Crystal record: CdIn2PbO6 (R-3)

CdIn2PbO6 was derived from CdIn2SnO6 (R-3; itself made from LaAlO3 by substitution) by replacing Sn by Pb.

r2SCAN: meta-GGA DFT (our DFT code), gave the structure
HSE06: hybrid DFT (our DFT code), at the r2SCAN geometry

Computing times, on virtual CPUs of a shared AMD EPYC server
Method | k-points | One run
r2SCAN (our DFT code) | 5×5×5 | 23 s on 1 CPU
mBJ (VASP) | 5×5×5 | not given
rMGGAC (VASP) | 5×5×5 | not given
M06 (VASP) | 3×3×3 | not given
HSE06 (our DFT code) | 3×3×3 | 39 s on 1 CPU
One run is the wall time to compute the 10-atom cell from scratch, at fixed geometry with those k-points, plus any analysis of its bands, orbitals and charges, which differs between methods. Semilocal runs correct the energies, forces and stresses of HSE06 (our DFT code) for a coarse k-mesh, and a single run's time leaves them out.

Spin-orbit coupling is left out of the properties listed below, though the crystal holds Pb. For the thermal conductivity, force constants were fitted to randomly displaced supercells, with k-meshes of their own, for the phonons' Boltzmann equation with three-phonon, four-phonon and isotope scattering. The crystal is perfect, ordered and at its 0 K volume, and conduction and scattering by electrons are left out. With r2SCAN or PBEsol, half of about 90 measured crystals came within a fifth and nine in ten within a factor of 2, not counting the softest and most anharmonic, for which no value is given. Heat that tunnels between modes is added, by Wigner's formula. A learned potential lacks long-range dipole forces, and is typically 10 to 25% from DFT. The HSE06 k-mesh is coarse, which can put its gap about 0.05 eV off.

The crystal is trigonal (R-3). Its primitive cell in POSCAR format:
CdIn2PbO6
1.0
2.82 1.6282 5.1722
-2.82 1.6282 5.1722
0 -3.2563 5.1722
O Cd In Pb
6 1 2 1
Direct
0.884 0.3015 0.594
0.3015 0.594 0.884
0.594 0.884 0.3015
0.116 0.6985 0.406
0.406 0.116 0.6985
0.6985 0.406 0.116
0 0 0
0.3004 0.3004 0.3004
0.6996 0.6996 0.6996
0.5 0.5 0.5

At 0 K, r2SCAN finds no imaginary vibration at the zone centre.

Band gap (eV): r2SCAN gives 0.56, HSE06 gives 1.43
Formation energy (eV/atom): r2SCAN gives −1.392
Volume per atom (Å³): r2SCAN gives 14.25
Mean lattice thermal conductivity at 300 K (W/(m K)): r2SCAN gives 6.18

In r2SCAN the gap is direct; the valence edge is mainly O p; the conduction edge is mainly O s, In s, Pb s and Cd s. M06 typically makes a semiconductor's gap 0.5 eV too wide. The hybrid M06 in the program VASP disagrees on the band gap, giving 2.05 eV. PBEsol in our DFT code disagrees on the band gap, giving 0.00 eV.